Monoclinic Zr4S3Se3Te2 from first principles

Zr4S3Se3Te2 was modelled from Mo4S3Se3Te2 (Pm; itself made from MoS2 by substitution) by replacing Mo by Zr.

Method
The geometry is from PBE+D3(BJ) (VASP, 450 eV cutoff) under symmetry constraints.

Computing times, on virtual CPUs of a shared server
Method | k-points | One run
PBE+D3(BJ) (VASP) | 6×10×3 | 5.1 min on 2 CPUs
SCAN (VASP) | 6×10×3 | 6.2 min on 8 CPUs
One run is the wall time to compute the 12-atom cell from scratch, at fixed geometry with those k-points, plus any analysis of its bands, orbitals and charges, which differs between methods.

The formation energy's elemental references include the S8 molecule.

Structure
Monoclinic, Pm (No. 6), with a = 6.344 Å, b = 3.663 Å, c = 12.701 Å, β = 90.7°
S 1b (0.832, 1/2, 0.8781), 1b (0.175, 1/2, 0.3722), 1a (0.336, 0, 0.8754)
Se 1b (0.827, 1/2, 0.6243), 1a (0.669, 0, 0.3840), 1b (0.168, 1/2, 0.1165)
Zr 1b (0.845, 1/2, 0.2623), 1a (0.667, 0, 0.7584), 1a (0.330, 0, 0.2509), 1b (0.159, 1/2, 0.7687)
Te 1a (0.672, 0, 0.1028), 1a (0.321, 0, 0.6064)

Properties
Property | PBE+D3(BJ)
Formation energy (eV/atom) | −1.199
Volume per atom (Å³) | 24.59

It has no band gap in PBE+D3(BJ).